Relaxed structures: La2O3

A uniaxial stress strained La2O3 along [0001]. Positive strain is tensile. The atoms and the rest of the lattice relaxed, so that the only stress is the imposed one.

La2O3 (P-3m1), relaxed in LAK (VASP):
{"group": "P-3m1", "cell": {"a": 3.959, "c": 6.245}, "sites": [["La", "2d", "1/3", "2/3", 0.2475], ["O", "1a", 0, 0, 0], ["O", "2d", "1/3", "2/3", 0.6459]]}

La2O3 (P-3m1), -1.2% uniaxial strain along [0001], relaxed in PBEsol (Quantum ESPRESSO):
{"group": "P-3m1", "cell": {"a": 3.922, "c": 5.973}, "sites": [["La", "2d", "1/3", "2/3", 0.2444], ["O", "1a", 0, 0, 0], ["O", "2d", "1/3", "2/3", 0.6474]]}

La2O3 (P-3m1), -1.2% uniaxial strain along [0001], relaxed in LAK (VASP):
{"group": "P-3m1", "cell": {"a": 3.971, "c": 6.169}, "sites": [["La", "2d", "1/3", "2/3", 0.2467], ["O", "1a", 0, 0, 0], ["O", "2d", "1/3", "2/3", 0.6469]]}

La2O3 (P-3m1), -2.4% uniaxial strain along [0001], relaxed in PBEsol (Quantum ESPRESSO):
{"group": "P-3m1", "cell": {"a": 3.934, "c": 5.9}, "sites": [["La", "2d", "1/3", "2/3", 0.2433], ["O", "1a", 0, 0, 0], ["O", "2d", "1/3", "2/3", 0.649]]}

La2O3 (P-3m1), -2.4% uniaxial strain along [0001], relaxed in LAK (VASP):
{"group": "P-3m1", "cell": {"a": 3.984, "c": 6.094}, "sites": [["La", "2d", "1/3", "2/3", 0.2458], ["O", "1a", 0, 0, 0], ["O", "2d", "1/3", "2/3", 0.6481]]}

La2O3 (P-3m1), -3.6% uniaxial strain along [0001], relaxed in PBEsol (Quantum ESPRESSO):
{"group": "P-3m1", "cell": {"a": 3.947, "c": 5.828}, "sites": [["La", "2d", "1/3", "2/3", 0.2421], ["O", "1a", 0, 0, 0], ["O", "2d", "1/3", "2/3", 0.6508]]}

La2O3 (P-3m1), -3.6% uniaxial strain along [0001], relaxed in LAK (VASP):
{"group": "P-3m1", "cell": {"a": 3.997, "c": 6.019}, "sites": [["La", "2d", "1/3", "2/3", 0.2449], ["O", "1a", 0, 0, 0], ["O", "2d", "1/3", "2/3", 0.6495]]}

La2O3 (P-3m1), -3.6% uniaxial strain along [0001], other dimensions held, relaxed in PBEsol (Quantum ESPRESSO):
{"group": "P-3m1", "cell": {"a": 3.91, "c": 5.828}, "sites": [["La", "2d", "1/3", "2/3", 0.2414], ["O", "1a", 0, 0, 0], ["O", "2d", "1/3", "2/3", 0.6501]]}

La2O3 (P-3m1), -3.6% uniaxial strain along [0001], other dimensions held, relaxed in LAK (VASP):
{"group": "P-3m1", "cell": {"a": 3.959, "c": 6.019}, "sites": [["La", "2d", "1/3", "2/3", 0.2441], ["O", "1a", 0, 0, 0], ["O", "2d", "1/3", "2/3", 0.6491]]}
